Cubic In4LaY from first principles

In4LaY was modelled from Mg4LaY (F-43m) by replacing Mg by In.

Method
The geometry is from r2SCAN (our DFT code, 500 eV cutoff) under symmetry constraints. Values from the hybrid HSE06 (our DFT code), PBEsol (our DFT code) and the machine-learned potential PET-OMAD-S follow a separate relaxation.

Computing times, on virtual CPUs of a shared AMD EPYC server
Method | k-points | One run
r2SCAN (our DFT code) | 8×8×8 | 51 s on 1 CPU
r2SCAN (GPAW) | 8×8×8 | not given
PBEsol (our DFT code) | 8×8×8 | 26 s on 1 CPU
rSCAN (GPAW) | 8×8×8 | not given
mBEEF (VASP) | 8×8×8 | not given
HSE06 (our DFT code) | 7×7×7 | 55 s on 6 CPUs
HSEsol (our DFT code) | 7×7×7 | 50 s on 6 CPUs
PET-OMAD-S | n/a | under 1 s on 1 CPU
One run is the wall time to compute the 6-atom cell from scratch, at fixed geometry with those k-points, plus any analysis of its bands, orbitals and charges, which differs between methods.

HSE06 tends to make a metal's bands too wide and its moments too large, so a GGA is often nearer to measurement. The density of states is a broadened average over interpolated bands, and can be 20% or more from the value at the Fermi level itself.

Structure
data_In4LaY
_symmetry_space_group_name_H-M 'F-43m'
_symmetry_Int_Tables_number 216
_cell_length_a 8.572
_cell_length_b 8.572
_cell_length_c 8.572
_cell_angle_alpha 90
_cell_angle_beta 90
_cell_angle_gamma 90
loop_
_atom_site_label
_atom_site_fract_x
_atom_site_fract_y
_atom_site_fract_z
In1 0.1249 0.1249 0.6249
Y1 0.25 0.25 0.25
La1 0 0 0

Stability
At 0 K, r2SCAN finds no imaginary vibration at the zone centre.

Properties
Formation energy (eV/atom): r2SCAN gives −0.549, HSE06 gives −0.541, PBEsol gives −0.474, PET-OMAD-S gives −0.456
Volume per atom (Å³): r2SCAN gives 26.24, HSE06 gives 26.26, PBEsol gives 25.37, PET-OMAD-S gives 25.30
Bulk modulus (GPa): HSE06 gives 62, PBEsol gives 65, PET-OMAD-S gives 61
Density of states at E_F (states/eV per atom): r2SCAN gives 0.50, HSE06 gives 0.40, PBEsol gives 0.58
Shear modulus (GPa): PBEsol gives 33, PET-OMAD-S gives 31
Debye temperature from elasticity (K): PBEsol gives 238, PET-OMAD-S gives 231

It has no band gap in r2SCAN, and the states at the Fermi level are mainly In p, La d and Y d. It has none in HSE06 or HSEsol either.